Tetragonal Tl2SnGeCl6 from first principles

Tl2SnGeCl6 was built from Rb2SnGeI6 (P4/mmm; itself made from RbGeI3 by substitution) by replacing I by Cl, then replacing Rb by Tl.

VASP relaxed the cell in PBEsol, with PBE PAW potentials (Cl, Ge_d, Sn_d, Tl_d), a 500 eV cutoff, Gaussian smearing of 0.02 eV. A copy was also relaxed with the machine-learned potential PET-MAD-S 1.6.

Computing times, on virtual CPUs of a shared server
Method | k-points | One run
PBEsol (VASP) | 5×5×2 | not given
rSCAN (GPAW) | 5×5×2 | 3.5 min on 4 CPUs
PET-MAD-S 1.6 | n/a | under 1 s on 1 CPU
One run is the wall time to compute the 10-atom cell from scratch, at fixed geometry with those k-points, plus any analysis of its bands, orbitals and charges, which differs between methods.

A machine-learned potential finds that this structure, once disturbed, distorts and gains at least 58 meV per atom.

The crystal is tetragonal (P4/mmm). Its primitive cell in POSCAR format:
Tl2SnGeCl6
1.0
5.3035 0 0
0 5.3035 0
0 0 10.6149
Ge Tl Sn Cl
1 2 1 6
Direct
0 0 0
0.5 0.5 0.2278
0.5 0.5 0.7722
0 0 0.5
0 0 0.2396
0 0.5 0
0.5 0 0
0 0 0.7604
0 0.5 0.5
0.5 0 0.5

Sn has 6 Cl at 2.65 to 2.76 Å; Ge has 6 Cl at 2.54 to 2.65 Å.

Property | PBEsol | PET-MAD-S 1.6
Formation energy (eV/atom) | −0.904 | −1.048
Volume per atom (Å³) | 29.86 | 30.61

It has no band gap in PBEsol.

At 0 K, PET-MAD-S 1.6 finds it unstable, with imaginary vibration at the zone centre (down to 135i cm⁻¹).